Relaxed structures: Ca3Mg2Al

In Ca3Mg2Al, every Mg atom was replaced by Li, Cd or In. Each began in the structure of Ca3Mg2Al, and the atoms and the lattice relaxed within its symmetry.

Ca3Mg2Al (P4/mmm), relaxed in PBEsol (our DFT code):
{"group": "P4/mmm", "cell": {"a": 3.729, "c": 12.175}, "sites": [["Al", "1d", 0.5, 0.5, 0.5], ["Ca", "1a", 0, 0, 0], ["Ca", "2g", 0, 0, 0.3502], ["Mg", "2h", 0.5, 0.5, 0.1749]]}

Ca3Mg2Al (P4/mmm), relaxed in BEEF-vdW (VASP):
{"group": "P4/mmm", "cell": {"a": 3.788, "c": 12.302}, "sites": [["Al", "1d", 0.5, 0.5, 0.5], ["Ca", "1a", 0, 0, 0], ["Ca", "2g", 0, 0, 0.3498], ["Mg", "2h", 0.5, 0.5, 0.1747]]}

Ca3Li2Al (P4/mmm), relaxed in PBEsol (our DFT code):
{"group": "P4/mmm", "cell": {"a": 3.77, "c": 11.931}, "sites": [["Al", "1d", 0.5, 0.5, 0.5], ["Ca", "1a", 0, 0, 0], ["Ca", "2g", 0, 0, 0.3499], ["Li", "2h", 0.5, 0.5, 0.1786]]}

Ca3Li2Al (P4/mmm), relaxed in BEEF-vdW (VASP):
{"group": "P4/mmm", "cell": {"a": 3.816, "c": 12.003}, "sites": [["Al", "1d", 0.5, 0.5, 0.5], ["Ca", "1a", 0, 0, 0], ["Ca", "2g", 0, 0, 0.3477], ["Li", "2h", 0.5, 0.5, 0.1763]]}

Ca3Cd2Al (P4/mmm), relaxed in PBEsol (our DFT code):
{"group": "P4/mmm", "cell": {"a": 3.705, "c": 11.395}, "sites": [["Al", "1d", 0.5, 0.5, 0.5], ["Ca", "1a", 0, 0, 0], ["Ca", "2g", 0, 0, 0.3369], ["Cd", "2h", 0.5, 0.5, 0.1717]]}

Ca3Cd2Al (P4/mmm), relaxed in BEEF-vdW (VASP):
{"group": "P4/mmm", "cell": {"a": 3.783, "c": 11.826}, "sites": [["Al", "1d", 0.5, 0.5, 0.5], ["Ca", "1a", 0, 0, 0], ["Ca", "2g", 0, 0, 0.3418], ["Cd", "2h", 0.5, 0.5, 0.1727]]}

Ca3In2Al (P4/mmm), unstable to distortion according to a learned potential, relaxed in PBEsol (our DFT code):
{"group": "P4/mmm", "cell": {"a": 3.745, "c": 11.289}, "sites": [["Al", "1d", 0.5, 0.5, 0.5], ["Ca", "1a", 0, 0, 0], ["Ca", "2g", 0, 0, 0.3412], ["In", "2h", 0.5, 0.5, 0.1731]]}

Ca3In2Al (P4/mmm), unstable to distortion according to a learned potential, relaxed in BEEF-vdW (VASP):
{"group": "P4/mmm", "cell": {"a": 3.834, "c": 11.557}, "sites": [["Al", "1d", 0.5, 0.5, 0.5], ["Ca", "1a", 0, 0, 0], ["Ca", "2g", 0, 0, 0.3444], ["In", "2h", 0.5, 0.5, 0.1743]]}

Ca3Cd2Al (P4/mmm), held on the lattice of Ca3Mg2Al, relaxed in r2SCAN (our DFT code):
{"group": "P4/mmm", "cell": {"a": 3.773, "c": 12.309}, "sites": [["Al", "1d", 0.5, 0.5, 0.5], ["Ca", "1a", 0, 0, 0], ["Ca", "2g", 0, 0, 0.3399], ["Cd", "2h", 0.5, 0.5, 0.1708]]}

Ca3Cd2Al (P4/mmm), held on the lattice of Ca3Mg2Al, relaxed in PBEsol (our DFT code):
{"group": "P4/mmm", "cell": {"a": 3.729, "c": 12.175}, "sites": [["Al", "1d", 0.5, 0.5, 0.5], ["Ca", "1a", 0, 0, 0], ["Ca", "2g", 0, 0, 0.3395], ["Cd", "2h", 0.5, 0.5, 0.171]]}

Ca3Cd2Al (P4/mmm), held on the lattice of Ca3Mg2Al, relaxed in BEEF-vdW (VASP):
{"group": "P4/mmm", "cell": {"a": 3.788, "c": 12.303}, "sites": [["Al", "1d", 0.5, 0.5, 0.5], ["Ca", "1a", 0, 0, 0], ["Ca", "2g", 0, 0, 0.3434], ["Cd", "2h", 0.5, 0.5, 0.172]]}
